Computed properties of YLuTi2N2O4 (C2)

YLuTi2N2O4 was built from LaTiNO2 (I212121) by replacing La by Y, then replacing 50% of the Y by Lu in an ordered pattern.

r2SCAN: meta-GGA DFT (our DFT code), gave the structure
HSE06: hybrid DFT (VASP), at the r2SCAN geometry
PBEsol: plane-wave DFT (our DFT code), relaxed for itself

Computing times, on virtual CPUs of a shared AMD EPYC server
Method | k-points | One run
r2SCAN (our DFT code) | 6×6×6 | 75 s on 1 CPU
PBEsol (our DFT code) | 6×6×6 | 54 s on 1 CPU
r2SCAN+D3(BJ)-ATM (our DFT code) | 6×6×6 | 52 s on 1 CPU
TM (VASP) | 6×6×6 | not given
DD-r2SCANH+SOC (our DFT code) | 4×4×4 | 4.2 min on 4 CPUs
HSE06 (VASP) | 4×4×4 | not given
One run is the wall time to compute the 10-atom cell from scratch, at fixed geometry with those k-points, plus any analysis of its bands, orbitals and charges, which differs between methods. One run of DD-r2SCANH+SOC (our DFT code) leaves out the run for its permittivity.

A machine-learned potential finds that this structure, once disturbed, distorts and gains at least 9 meV per atom.

The crystal is monoclinic (C2). Its primitive cell in POSCAR format:
YLuTi2N2O4
1.0
-2.7375 2.712 3.8254
2.7384 -2.712 3.8261
2.7375 2.712 -3.8254
N O Ti Lu Y
2 4 2 1 1
Direct
0.0546 0.3135 0.7486
0.4351 0.1865 0.2411
0.6201 0.75 0.3701
0.8885 0.25 0.1385
0.4249 0.6852 0.7448
0.0596 0.8148 0.2397
0.2532 0.4787 0.2349
0.7562 0.0213 0.2745
0.0305 0.75 0.7805
0.4773 0.25 0.7273

Y has 2 N at 2.37 and 3 O at 2.23 to 2.34 Å; Lu has 2 N at 2.30 and 3 O at 2.23 to 2.26 Å; Ti has 2 N at 1.88 to 1.94 and 4 O at 2.01 to 2.11 Å.

Property | r2SCAN | HSE06 | PBEsol
Band gap (eV) | 1.78 | 2.56 | 1.41
Formation energy (eV/atom) | −2.945 | n/a | −2.755
Volume per atom (Å³) | 11.36 | n/a | 11.21
Harmonic-mean electron mass (m_e) | 0.862 | n/a | 0.760
Harmonic-mean hole mass (m_e) | 0.96 | n/a | 0.92
Long-wavelength refractive index | 2.66 | n/a | 2.83

In r2SCAN the gap is indirect; the valence edge is mainly N p; the conduction edge is mainly Ti d.

At 0 K, r2SCAN finds a vibration that is very soft or unstable.